TiPtS2Te2 (P2/m)

This crystal was modelled from NbPtS2Te2 (P2/m; itself made from PtS2 by substitution) by replacing Nb by Ti.

VASP relaxed the cell in rev-vdW-DF2, with PBE PAW potentials (S, Ti_sv, Te, Pt), a 500 eV cutoff, Gaussian smearing of 0.1 eV.

Computing times, on virtual CPUs of a shared Intel Xeon server
Method | k-points | One run
rev-vdW-DF2 (VASP) | 6×12×7 | 3 min on 2 CPUs
One run is the wall time to compute the 6-atom cell from scratch, at fixed geometry with those k-points, plus any analysis of its bands, orbitals and charges, which differs between methods.

A machine-learned potential finds that this structure, once disturbed, distorts and gains at least 26 meV per atom. The formation energy's elemental references include the S8 molecule. The density of states is a broadened average over interpolated bands, and can be 20% or more from the value at the Fermi level itself.

The crystal is monoclinic, P2/m (No. 10), with a = 6.060 Å, b = 3.547 Å, c = 6.613 Å, β = 104.4°. Its sites are S 2m (0.724, 0, 0.209); Ti 1e (1/2, 1/2, 0); Te 2n (0.236, 1/2, 0.290); Pt 1a (0, 0, 0).

Method | Formation energy (eV/atom) | Volume per atom (Å³) | Density of states at E_F (states/eV per atom)
rev-vdW-DF2 | −0.681 | 22.95 | 0.38

It has no band gap in rev-vdW-DF2, and the states at the Fermi level are mainly Ti d, Te p and Pt d.